Relaxed structures: Sn

In pure Sn, one Sn atom in 36 was replaced by P, As or Sb. All runs used one cell of 36 atoms, in which the atoms and the lattice relaxed.

P substituting for Sn in Sn (P63/mmc), 1 in 36, relaxed in PBEsol (VASP):
{"group": "R3m", "cell": {"a": 13.789, "c": 22.59}, "sites": [["P", "3a", 0, 0, 0.7577], ["Sn", "3a", 0, 0, 0.0906], ["Sn", "3a", 0, 0, 0.298], ["Sn", "3a", 0, 0, 0.4232], ["Sn", "3a", 0, 0, 0.6406], ["Sn", "3a", 0, 0, 0.966], ["Sn", "9b", 0.1057, 0.2113, 0.7946], ["Sn", "9b", 0.1096, 0.2193, 0.9211], ["Sn", "9b", 0.1097, 0.2194, 0.4678], ["Sn", "9b", 0.1105, 0.221, 0.5941], ["Sn", "9b", 0.111, 0.222, 0.2564], ["Sn", "9b", 0.1111, 0.2222, 0.1316], ["Sn", "18c", 0.0001, 0.3357, 0.09], ["Sn", "18c", 0.0021, 0.3337, 0.9645]]}

As substituting for Sn in Sn (P63/mmc), 1 in 36, relaxed in PBEsol (VASP):
{"group": "R3m", "cell": {"a": 13.815, "c": 22.643}, "sites": [["As", "3a", 0, 0, 0.7576], ["Sn", "3a", 0, 0, 0.0905], ["Sn", "3a", 0, 0, 0.2982], ["Sn", "3a", 0, 0, 0.4234], ["Sn", "3a", 0, 0, 0.6364], ["Sn", "3a", 0, 0, 0.9657], ["Sn", "9b", 0.1085, 0.217, 0.7965], ["Sn", "9b", 0.1102, 0.2204, 0.4668], ["Sn", "9b", 0.1102, 0.2204, 0.9224], ["Sn", "9b", 0.1109, 0.2218, 0.5927], ["Sn", "9b", 0.1109, 0.2219, 0.2566], ["Sn", "9b", 0.1111, 0.2221, 0.1317], ["Sn", "18c", 0.0003, 0.335, 0.09], ["Sn", "18c", 0.0014, 0.3338, 0.9647]]}

Sb substituting for Sn in Sn (P63/mmc), 1 in 36, relaxed in PBEsol (VASP):
{"group": "R3m", "cell": {"a": 13.859, "c": 22.745}, "sites": [["Sb", "3a", 0, 0, 0.7573], ["Sn", "3a", 0, 0, 0.0901], ["Sn", "3a", 0, 0, 0.2986], ["Sn", "3a", 0, 0, 0.4236], ["Sn", "3a", 0, 0, 0.6302], ["Sn", "3a", 0, 0, 0.9653], ["Sn", "9b", 0.1064, 0.5532, 0.4657], ["Sn", "9b", 0.1092, 0.5546, 0.258], ["Sn", "9b", 0.1105, 0.221, 0.4663], ["Sn", "9b", 0.1107, 0.2215, 0.2564], ["Sn", "9b", 0.1108, 0.2217, 0.9241], ["Sn", "9b", 0.1109, 0.2218, 0.1317], ["Sn", "18c", 0, 0.3322, 0.2983], ["Sn", "18c", 0, 0.3313, 0.4231]]}
